Relaxed structures: WMoN2

Films of WMoN2 with (110) faces were cut to different thicknesses. Each has the bulk's composition, and bare surfaces. The in-plane lattice was held at the bulk's, and all atoms relaxed.

The (110) surface of WMoN2 (I4mm), 4.0 Å film, relaxed in PBE (GPAW):
8
Lattice="4.0097 0 0 -2.0048 6.0114 0 0 0 15.0014" pbc="T T F"
N 0 1.513 6.425
N 0 4.496 6.433
W 2.005 1.769 6.602
Mo 2.005 4.245 6.606
W 0 1.769 8.4
Mo 0 4.245 8.395
N 2.005 1.513 8.577
N 2.005 4.496 8.568

The (110) surface of WMoN2 (I4mm), 6.0 Å film, relaxed in PBE (GPAW):
12
Lattice="4.0097 0 0 -2.0048 6.0114 0 0 0 17.0028" pbc="T T F"
N 0 1.526 6.325
N 0 4.54 6.484
W 2.005 1.89 6.606
Mo 2.005 4.375 6.604
N 2.005 1.192 8.501
W 0 1.469 8.501
Mo 0 3.931 8.501
N 2.005 4.814 8.501
W 2.005 1.89 10.396
Mo 2.005 4.375 10.399
N 0 4.54 10.519
N 0 1.526 10.678

The (110) surface of WMoN2 (I4mm), 8.0 Å film, relaxed in PBE (GPAW):
16
Lattice="4.0097 0 0 -2.0048 6.0114 0 0 0 19.0041" pbc="T T F"
N 0 1.514 6.369
N 0 4.503 6.407
W 2.005 1.787 6.554
Mo 2.005 4.253 6.567
N 2.005 1.253 8.458
W 0 1.767 8.462
Mo 0 4.186 8.461
N 2.005 4.783 8.488
N 0 1.253 10.546
W 2.005 1.767 10.542
Mo 2.005 4.186 10.543
N 0 4.783 10.516
Mo 0 4.253 12.437
W 0 1.787 12.45
N 2.005 1.514 12.635
N 2.005 4.503 12.597
